Relaxed structures: Bi3SeS3

In Bi3SeS3, one Se atom in 4 was replaced by N, As or Te. All runs used one cell of 28 atoms, in which the atoms and the lattice relaxed.

Bi3SeS3 (P21/m), relaxed in r2SCAN:
{"group": "P2_1/m", "cell": {"a": 9.097, "b": 3.882, "c": 11.421, "beta": 90.38}, "sites": [["Bi", "2e", 0.1133, 0.75, 0.1377], ["Bi", "2e", 0.3475, 0.25, 0.3873], ["Bi", "2e", 0.3614, 0.25, 0.8549], ["S", "2e", 0.1331, 0.75, 0.8701], ["S", "2e", 0.1366, 0.75, 0.3713], ["S", "2e", 0.4134, 0.25, 0.6255], ["Se", "2e", 0.3711, 0.25, 0.1254]]}

Bi3SeS3 (P21/m), relaxed in HSE06:
{"group": "P2_1/m", "cell": {"a": 9.117, "b": 3.852, "c": 11.395, "beta": 90.69}, "sites": [["Bi", "2e", 0.1132, 0.75, 0.1366], ["Bi", "2e", 0.3489, 0.25, 0.3853], ["Bi", "2e", 0.3617, 0.25, 0.854], ["S", "2e", 0.1379, 0.75, 0.8697], ["S", "2e", 0.1391, 0.75, 0.3687], ["S", "2e", 0.4138, 0.25, 0.6257], ["Se", "2e", 0.3688, 0.25, 0.1254]]}

N substituting for Se in Bi3SeS3 (P21/m), 1 in 4, relaxed in r2SCAN:
28
Lattice="0 -8.0923 0 8.6247 0 -0.1367 -0.23 4.0462 11.6422" pbc="T T T"
S 7.509 -7.081 1.318
S 7.509 -3.034 1.318
Se 3.148 -7.076 1.683
Bi 0.797 -5.058 1.658
Se 3.148 -3.039 1.683
Bi 0.559 -1.012 1.789
Bi 5.132 -5.058 1.874
S 0.903 -5.058 4.289
S 4.857 -5.058 4.433
S 0.894 -1.012 4.355
Bi 2.826 -3.024 4.547
S 4.84 -1.012 4.518
Bi 2.826 1.001 4.547
Bi 5.409 -1.012 7.051
S 7.475 -2.932 7.163
S 7.475 0.909 7.163
Bi 5.715 -5.058 7.295
S 3.515 -3.171 7.458
S 3.515 1.148 7.458
N 6.25 3.035 9.566
Bi 7.564 -3.141 9.761
Bi 7.564 1.118 9.761
Bi 2.999 -3.008 9.984
Bi 2.999 0.984 9.984
S 0.943 -1.012 10.192
S 0.888 3.035 10.179
Se 5.094 -1.012 10.318
Bi 4.942 3.035 11.372

N substituting for Se in Bi3SeS3 (P21/m), 1 in 4, relaxed in PBEsol:
28
Lattice="0 -7.9446 0 8.5067 0 -0.0722 -0.1447 3.9723 11.3371" pbc="T T T"
Bi 5.205 -0.993 0.107
S 7.289 -6.971 1.274
S 7.289 -2.96 1.274
Se 3.04 -6.952 1.564
Bi 0.825 -4.965 1.606
Se 3.04 -2.979 1.564
Bi 5.273 -4.965 1.746
Bi 0.674 -0.993 1.78
S 0.886 -4.965 4.244
S 4.88 -4.965 4.332
S 0.889 -0.993 4.348
S 4.808 -0.993 4.266
Bi 2.834 -2.981 4.492
Bi 2.834 0.994 4.492
Bi 5.384 -0.993 6.83
S 7.399 -2.912 6.945
S 7.399 0.926 6.945
Bi 5.61 -4.965 7.163
S 3.43 -3.054 7.235
S 3.43 1.068 7.235
N 6.217 2.979 9.499
Bi 7.504 -3.052 9.568
Bi 7.504 1.066 9.568
Bi 3.03 -3.019 9.836
Bi 3.03 1.033 9.836
S 1.112 -0.993 9.961
Se 5.233 -0.993 9.997
S 1.021 2.979 10.001

N substituting for Se in Bi3SeS3 (P21/m), 1 in 4, relaxed in HSE06:
28
Lattice="0 -8.0635 0 8.6932 0 -0.2033 -0.3208 4.0317 11.711" pbc="T T T"
S 7.629 -7.068 1.242
S 7.629 -3.011 1.242
Bi 0.805 -5.04 1.628
Se 3.207 -7.055 1.694
Se 3.207 -3.024 1.694
Bi 0.594 -1.008 1.737
Bi 5.125 -5.04 1.901
S 0.917 -5.04 4.232
S 0.917 -1.008 4.291
S 4.845 -5.04 4.443
Bi 2.825 -3.012 4.518
Bi 2.825 0.996 4.518
S 4.819 -1.008 4.581
Bi 5.346 -1.008 7.108
S 7.405 -2.928 7.186
S 7.405 0.912 7.186
Bi 5.661 -5.04 7.34
S 3.472 -3.157 7.503
S 3.472 1.142 7.503
N 6.221 3.024 9.585
Bi 7.558 -3.142 9.762
Bi 7.558 1.126 9.762
Bi 2.949 -2.98 10.001
Bi 2.949 0.964 10.001
S 0.883 -1.008 10.221
S 0.776 3.024 10.192
Se 4.993 -1.008 10.384
Bi 4.902 3.024 11.36

As substituting for Se in Bi3SeS3 (P21/m), 1 in 4, relaxed in r2SCAN:
28
Lattice="0 -8.0623 0 8.7504 0 0.176 0.1918 4.0311 11.4769" pbc="T T T"
Se 3.413 -6.99 1.532
Se 3.413 -3.087 1.532
S 7.789 -7.152 1.647
S 7.789 -2.926 1.647
Bi 1.011 -1.008 1.639
Bi 5.718 -1.008 1.629
Bi 1.084 -5.039 1.652
Bi 5.59 -5.039 1.777
S 1.251 -5.039 4.296
S 1.254 -1.008 4.277
S 5.218 -5.039 4.372
S 5.219 -1.008 4.38
Bi 3.142 -3.022 4.511
Bi 3.142 1.006 4.511
Bi 5.799 -1.008 7.075
Bi 5.88 -5.039 7.216
S 3.738 -3.007 7.255
S 3.738 0.992 7.255
S 7.717 -3.03 7.394
S 7.717 1.014 7.394
Bi 3.382 -3.065 9.879
Bi 3.382 1.05 9.879
Bi 7.91 -3.033 10.036
S 0.966 -1.008 10.046
Bi 7.91 1.018 10.036
S 1.123 3.023 10.012
Se 5.492 -1.008 10.125
As 5.406 3.023 10.139

As substituting for Se in Bi3SeS3 (P21/m), 1 in 4, relaxed in PBEsol:
28
Lattice="0 -7.9003 0 8.6914 0 0.1434 0.1496 3.9502 11.3826" pbc="T T T"
Se 3.379 -6.929 1.48
Se 3.379 -2.947 1.48
S 7.714 -6.897 1.573
Bi 1.057 -4.938 1.583
S 7.714 -2.978 1.573
Bi 1.046 -0.988 1.628
Bi 5.632 -0.988 1.595
Bi 5.617 -4.938 1.716
S 1.219 -4.938 4.253
S 5.19 -4.938 4.323
S 1.208 -0.988 4.261
S 5.193 -0.988 4.336
Bi 3.112 -2.966 4.471
Bi 3.112 0.991 4.471
Bi 5.722 -0.988 7.014
Bi 5.783 -4.938 7.12
S 3.659 -2.982 7.185
S 3.659 1.007 7.185
S 7.645 -2.947 7.284
S 7.645 0.972 7.284
Bi 3.264 -3.023 9.818
Bi 3.264 1.048 9.818
Bi 7.769 -2.955 9.926
Bi 7.769 0.98 9.926
S 1.111 -0.988 10.001
Se 5.397 -0.988 10.04
S 1.064 2.963 9.962
As 5.454 2.963 10.058

As substituting for Se in Bi3SeS3 (P21/m), 1 in 4, relaxed in HSE06:
28
Lattice="0 -8.0277 0 8.7916 0 0.1821 0.2008 4.0139 11.4696" pbc="T T T"
Se 3.447 -6.93 1.528
Se 3.447 -3.105 1.528
Bi 1.016 -1.003 1.612
S 7.85 -7.166 1.667
Bi 1.134 -5.017 1.658
S 7.85 -2.869 1.667
Bi 5.794 -1.003 1.663
Bi 5.587 -5.017 1.787
S 1.311 -1.003 4.229
S 1.304 -5.017 4.275
S 5.242 -5.017 4.356
S 5.244 -1.003 4.368
Bi 3.186 -3.008 4.479
Bi 3.186 1.001 4.479
Bi 5.801 -1.003 7.093
S 3.771 -2.983 7.247
S 3.771 0.976 7.247
Bi 5.913 -5.017 7.261
S 7.721 -3.02 7.444
S 7.721 1.013 7.444
Bi 3.407 -3.053 9.851
Bi 3.407 1.046 9.851
S 0.938 -1.003 10.039
S 1.072 3.01 9.99
Bi 7.952 -3.015 10.061
Se 5.468 -1.003 10.102
Bi 7.952 1.008 10.061
As 5.4 3.01 10.135

Te substituting for Se in Bi3SeS3 (P21/m), 1 in 4, relaxed in r2SCAN:
28
Lattice="0 -7.9083 0 9.1086 0 -0.0673 -0.132 3.9541 11.4963" pbc="T T T"
Se 3.397 -6.997 1.428
Se 3.397 -2.888 1.428
S 7.949 -6.799 1.459
S 7.949 -3.087 1.459
Bi 1.192 -0.989 1.454
Bi 0.89 -4.943 1.603
Bi 5.962 -4.943 1.627
Bi 5.676 -0.989 1.732
S 1.186 -4.943 4.241
S 5.301 -4.943 4.23
S 1.257 -0.989 4.187
Bi 3.102 -2.96 4.418
S 5.223 -0.989 4.356
Bi 3.102 0.982 4.418
Bi 5.853 -4.943 6.932
Bi 5.856 -0.989 7.056
S 7.753 -3.011 7.192
S 3.699 -2.925 7.169
S 3.699 0.948 7.169
S 7.753 1.034 7.192
Bi 3.121 -2.754 9.754
Bi 3.121 0.777 9.754
Bi 7.985 -3.038 9.856
Bi 7.985 1.061 9.856
S 0.763 -0.989 9.966
Se 5.842 -0.989 10.025
S 1.248 2.966 9.977
Te 5.412 2.966 10.068

Te substituting for Se in Bi3SeS3 (P21/m), 1 in 4, relaxed in PBEsol:
28
Lattice="0 -7.7614 0 9.048 0 -0.1046 -0.179 3.8807 11.401" pbc="T T T"
Se 3.362 -6.816 1.356
S 7.873 -6.741 1.383
S 7.873 -2.961 1.383
Se 3.362 -2.886 1.356
Bi 1.122 -0.97 1.434
Bi 5.852 -4.851 1.547
Bi 0.939 -4.851 1.569
Bi 5.703 -0.97 1.672
S 1.215 -0.97 4.129
S 1.178 -4.851 4.215
S 5.245 -4.851 4.159
S 5.221 -0.97 4.286
Bi 3.096 -2.907 4.364
Bi 3.096 0.966 4.364
Bi 5.769 -4.851 6.855
Bi 5.789 -0.97 6.98
S 3.636 -2.885 7.078
S 7.685 -2.95 7.115
S 3.636 0.944 7.078
S 7.685 1.01 7.115
Bi 3.048 -2.711 9.696
Bi 3.048 0.771 9.696
Bi 7.879 -3.006 9.784
Bi 7.879 1.066 9.784
Se 5.713 -0.97 9.939
S 1.198 2.911 9.897
S 0.745 -0.97 9.953
Te 5.315 2.911 9.963

Te substituting for Se in Bi3SeS3 (P21/m), 1 in 4, relaxed in HSE06:
28
Lattice="0 -7.8723 0 9.108 0 -0.0642 -0.1283 3.9362 11.4772" pbc="T T T"
Se 3.408 -6.984 1.438
Se 3.408 -2.856 1.438
Bi 1.2 -0.984 1.447
S 7.955 -6.75 1.457
S 7.955 -3.09 1.457
Bi 0.891 -4.92 1.586
Bi 5.986 -4.92 1.646
Bi 5.664 -0.984 1.744
S 1.205 -4.92 4.197
S 5.31 -4.92 4.233
S 1.283 -0.984 4.167
Bi 3.111 -2.944 4.389
S 5.207 -0.984 4.357
Bi 3.111 0.976 4.389
Bi 5.846 -4.92 6.937
Bi 5.829 -0.984 7.067
S 7.727 -3.002 7.199
S 3.702 -2.903 7.169
S 3.702 0.935 7.169
S 7.727 1.034 7.199
Bi 3.126 -2.746 9.728
Bi 3.126 0.778 9.728
Bi 7.986 -3.016 9.836
Bi 7.986 1.048 9.836
S 0.768 -0.984 9.927
Se 5.836 -0.984 10.01
S 1.244 2.952 9.969
Te 5.417 2.952 10.062
